Hexagonal NaMg14Ta from first principles

This crystal was derived from NaMg14V (P-6m2) by replacing V by Ta.

We optimised the atoms and lattice with plane-wave PBEsol in VASP, keeping the symmetry. For comparison we relaxed it with the machine-learned potential MACE-MPA-0.

Computing times, on virtual CPUs of a shared server
Method | k-points | One run
PBEsol (VASP) | 6×6×3 | 2.4 min on 2 CPUs
SCAN (VASP) | 6×6×3 | 2.7 min on 16 CPUs
MACE-MPA-0 | n/a | under 1 s on 1 CPU
One run is the wall time to compute the 16-atom cell from scratch, at fixed geometry with those k-points, plus any analysis of its bands, orbitals and charges, which differs between methods.

The density of states is a broadened average over interpolated bands, and can be 20% or more from the value at the Fermi level itself. The k-mesh alone can make changes of about 3% in the density of states, so its trend here is hardly resolved.

Property | Method and value
Formation energy (eV/atom) | PBEsol gives 0.136, MACE-MPA-0 gives 0.136
Volume per atom (Å³) | PBEsol gives 22.05, MACE-MPA-0 gives 22.47
Bulk modulus (GPa) | MACE-MPA-0 gives 39
Density of states within 0.4 eV of E_F (states/eV per atom) | PBEsol gives 0.53

It has no band gap in PBEsol, and the states at the Fermi level are mainly Ta d and Mg p.

At 0 K, MACE-MPA-0 finds no imaginary vibration in a supercell of 64 atoms. In PBEsol it is unstable against its elements.

The crystal is hexagonal (P-6m2). Its primitive cell in extended XYZ format, in Å:
16
Lattice="-3.1652 5.4823 0 -3.1652 -5.4823 0 0 0 10.1644" pbc="T T T"
Na 0 0 5.082
Mg -4.747 2.741 0
Mg -1.604 -2.729 5.082
Mg -1.584 2.741 0
Mg -4.727 -2.729 5.082
Mg -3.165 0.001 0
Mg -3.165 -0.024 5.082
Mg -3.165 -3.703 2.426
Mg -3.165 -3.703 7.739
Mg -1.541 -0.89 2.426
Mg -1.541 -0.89 7.739
Mg -4.789 -0.89 2.426
Mg -4.789 -0.89 7.739
Mg -3.165 1.827 2.569
Mg -3.165 1.827 7.596
Ta 0 0 0